Computed properties of CsNa3F4 (Pm-3m)

CsNa3F4 was derived from CsF (Fm-3m) by replacing 75% of the Cs by Na in an ordered pattern.

How was it computed?
We optimised the atoms and lattice with plane-wave PBEsol in VASP, keeping the symmetry. We then ran the hybrid PBE0@PBE (GPAW) and mBJ (VASP) on the result. For comparison we relaxed it with PBE (Quantum ESPRESSO).

Computing times, on virtual CPUs of a shared server
Method | k-points | One run
PBEsol (VASP) | 4×4×4 | not given
PBE (Quantum ESPRESSO) | 4×4×4 | 98 s on 1 CPU
mBJ (VASP) | 4×4×4 | not given
PBE0@PBE (GPAW) | 3×3×3 | not given
One run is the wall time to compute the 8-atom cell from scratch, at fixed geometry with those k-points, plus any analysis of its bands, orbitals and charges, which differs between methods.

A machine-learned potential finds that this structure, once disturbed, distorts and gains at least 113 meV per atom.

Where are the atoms?
{"space_group": "Pm-3m (No. 221)", "abc_angstrom": [5.249, 5.249, 5.249], "angles": [90, 90, 90], "sites": [["F", "3c", 0, 0.5, 0.5], ["F", "1a", 0, 0, 0], ["Na", "3d", 0, 0, 0.5], ["Cs", "1b", 0.5, 0.5, 0.5]]}

Cs has 6 F at 2.62 Å; Na has 6 F at 2.62 Å.

What does the calculation predict?
Property | Method and value
Band gap (eV) | PBEsol gives 3.57, PBE0@PBE gives 6.25, mBJ gives 8.83, PBE gives 3.69
Formation energy (eV/atom) | PBEsol gives −2.466, PBE gives −2.461
Volume per atom (Å³) | PBEsol gives 18.07, PBE gives 18.88
Bulk modulus (GPa) | PBEsol gives 35, PBE gives 31
Harmonic-mean electron mass (m_e) | PBEsol gives 0.528, PBE gives 0.542
Long-wavelength refractive index | PBEsol gives 1.44, PBE gives 1.43
Shear modulus (GPa) | PBEsol gives 17, PBE gives 16

In PBEsol the gap is direct in this ordered cell; the valence edge is mainly F p and Cs p.

What is known of its stability?
At 0 K, PBEsol finds it unstable, with imaginary vibration at the zone centre (down to 131i cm⁻¹).